Relaxed structures: Sn2Se3S

In a sheet of Sn2Se3S, one Sn atom in 12 (next to 6 Se) was replaced by Al, V or Ga. All runs used one cell of 36 atoms, in which the atoms and the in-plane lattice relaxed.

A sheet of Sn2Se3S, relaxed in PBE (VASP):
36
Lattice="11.4765 -6.6259 0 0 13.2519 0 0 0 16.2173" pbc="T T F"
Se 9.57 -5.525 6.496
Se 7.651 -2.201 6.496
Se 1.907 1.101 6.496
Se 5.744 1.101 6.496
Se 9.557 1.101 6.496
Se 3.825 4.425 6.496
Se 1.919 7.727 6.496
Se 5.732 7.727 6.496
Se 0 11.05 6.496
S 3.825 -2.209 6.68
S 0 4.417 6.68
S 7.651 4.417 6.68
Sn 5.738 -3.313 8.109
Sn 9.564 -3.313 8.109
Sn 0 0 8.109
Sn 3.825 0 8.109
Sn 7.651 0 8.109
Sn 1.913 3.313 8.109
Sn 5.738 3.313 8.109
Sn 9.564 3.313 8.109
Sn 0 6.626 8.109
Sn 3.825 6.626 8.109
Sn 7.651 6.626 8.109
Sn 1.913 9.939 8.109
S 7.651 -4.417 9.538
S 3.825 2.209 9.538
S 0 8.835 9.538
Se 1.907 -1.101 9.721
Se 5.744 -1.101 9.721
Se 9.557 -1.101 9.721
Se 0 2.201 9.721
Se 7.651 2.201 9.721
Se 1.919 5.525 9.721
Se 5.732 5.525 9.721
Se 9.57 5.525 9.721
Se 3.825 8.827 9.721

Al substituting for Sn (next to 6 Se) in a sheet of Sn2Se3S, 1 in 12, spin-polarized, relaxed in PBE (VASP):
36
Lattice="11.3787 -6.5695 0 0 13.1389 0 0 0 16.2173" pbc="T T F"
Se 9.586 -5.534 6.52
Se 7.602 -2.194 6.487
Se 1.793 1.035 6.52
Se 5.678 1.082 6.487
Se 9.477 1.111 6.487
Se 3.776 4.376 6.487
Se 1.901 7.681 6.487
Se 5.701 7.652 6.487
Se 0 11.069 6.52
S 3.797 -2.192 6.672
S 0 4.384 6.672
S 7.582 4.377 6.672
Sn 5.689 -3.285 8.109
Sn 9.513 -3.338 8.109
Al 0 0 8.109
Sn 3.732 0 8.109
Sn 7.586 0 8.109
Sn 1.866 3.232 8.109
Sn 5.689 3.285 8.109
Sn 9.513 3.338 8.109
Sn 0 6.569 8.109
Sn 3.793 6.569 8.109
Sn 7.647 6.569 8.109
Sn 1.866 9.907 8.109
S 7.582 -4.377 9.545
S 3.797 2.192 9.545
S 0 8.755 9.545
Se 5.678 -1.082 9.73
Se 9.477 -1.111 9.73
Se 1.793 -1.035 9.697
Se 0 2.07 9.697
Se 7.602 2.194 9.73
Se 1.901 5.458 9.73
Se 5.701 5.487 9.73
Se 9.586 5.534 9.697
Se 3.776 8.763 9.73

V substituting for Sn (next to 6 Se) in a sheet of Sn2Se3S, 1 in 12, spin-polarized, relaxed in PBE (VASP):
36
Lattice="11.4158 -6.5909 0 0 13.1818 0 0 0 16.2173" pbc="T T F"
Se 7.618 -2.199 6.492
Se 5.702 1.093 6.492
Se 9.511 1.106 6.492
Se 3.797 4.392 6.492
Se 1.905 7.697 6.492
Se 5.714 7.684 6.492
Se 9.653 -5.573 6.562
Se 1.763 1.018 6.562
Se 0 11.146 6.562
S 3.796 -2.192 6.674
S 0 4.383 6.674
S 7.62 4.399 6.674
Sn 5.708 -3.295 8.109
Sn 9.529 -3.324 8.109
V 0 0 8.109
Sn 3.773 0 8.109
Sn 7.611 0 8.109
Sn 1.886 3.267 8.109
Sn 5.708 3.295 8.109
Sn 9.529 3.324 8.109
Sn 0 6.591 8.109
Sn 3.805 6.591 8.109
Sn 7.643 6.591 8.109
Sn 1.886 9.915 8.109
S 7.62 -4.399 9.543
S 3.796 2.192 9.543
S 0 8.798 9.543
Se 5.702 -1.093 9.725
Se 9.511 -1.106 9.725
Se 1.763 -1.018 9.655
Se 0 2.035 9.655
Se 7.618 2.199 9.725
Se 1.905 5.484 9.725
Se 5.714 5.498 9.725
Se 9.653 5.573 9.655
Se 3.797 8.79 9.725

Ga substituting for Sn (next to 6 Se) in a sheet of Sn2Se3S, 1 in 12, spin-polarized, relaxed in PBE (VASP):
36
Lattice="11.3946 -6.5787 0 0 13.1573 0 0 0 16.2173" pbc="T T F"
Se 9.569 -5.524 6.513
Se 7.609 -2.195 6.488
Se 1.826 1.054 6.513
Se 5.69 1.086 6.488
Se 9.491 1.108 6.488
Se 3.785 4.384 6.488
Se 1.904 7.687 6.488
Se 5.705 7.665 6.488
Se 0 11.049 6.513
S 3.803 -2.196 6.672
S 0 4.392 6.672
S 7.591 4.383 6.672
Sn 5.697 -3.289 8.109
Sn 9.52 -3.332 8.109
Ga 0 0 8.109
Sn 3.749 0 8.109
Sn 7.596 0 8.109
Sn 1.874 3.246 8.109
Sn 5.697 3.289 8.109
Sn 9.52 3.332 8.109
Sn 0 6.579 8.109
Sn 3.798 6.579 8.109
Sn 7.646 6.579 8.109
Sn 1.874 9.911 8.109
S 7.591 -4.383 9.545
S 3.803 2.196 9.545
S 0 8.766 9.545
Se 1.826 -1.054 9.705
Se 5.69 -1.086 9.73
Se 9.491 -1.108 9.73
Se 0 2.109 9.705
Se 7.609 2.195 9.73
Se 1.904 5.47 9.73
Se 5.705 5.492 9.73
Se 9.569 5.524 9.705
Se 3.785 8.773 9.73
